Relaxed structures: GaTe

Sheets with different numbers of (0001) layers were taken from layered GaTe, stacked as in the bulk. Each sheet stands free in vacuum, and its atoms and in-plane lattice relaxed.

A sheet of GaTe (R3m), 1 layer, relaxed in PBE+D3(BJ) (VASP):
4
Lattice="4.076 0 0 -2.038 3.5299 0 0 0 17.9945" pbc="T T F"
Te 0 2.353 6.489
Ga 0 0 7.774
Ga 0 0 10.217
Te 0 2.353 11.503

A sheet of GaTe (R3m), 2 layers, relaxed in PBE+D3(BJ) (VASP):
8
Lattice="4.0787 0 0 -2.0393 3.5322 0 0 0 26.2553" pbc="T T F"
Te 0 2.355 6.461
Ga 0 0 7.744
Ga 0 0 10.186
Te 0 2.355 11.47
Te 0 0 14.785
Ga 2.039 1.177 16.065
Ga 2.039 1.177 18.508
Te 0 0 19.791

A sheet of GaTe (R3m), 4 layers, relaxed in PBE+D3(BJ) (VASP):
16
Lattice="4.0801 0 0 -2.0401 3.5335 0 0 0 42.7769" pbc="T T F"
Te 0 2.356 6.436
Ga 0 0 7.718
Ga 0 0 10.161
Te 0 2.356 11.443
Te 0 0 14.739
Ga 2.04 1.178 16.017
Ga 2.04 1.178 18.459
Te 0 0 19.741
Te 2.04 1.178 23.035
Ga 0 2.356 24.313
Ga 0 2.356 26.755
Te 2.04 1.178 28.037
Te 0 2.356 31.333
Ga 0 0 32.612
Ga 0 0 35.055
Te 0 2.356 36.337
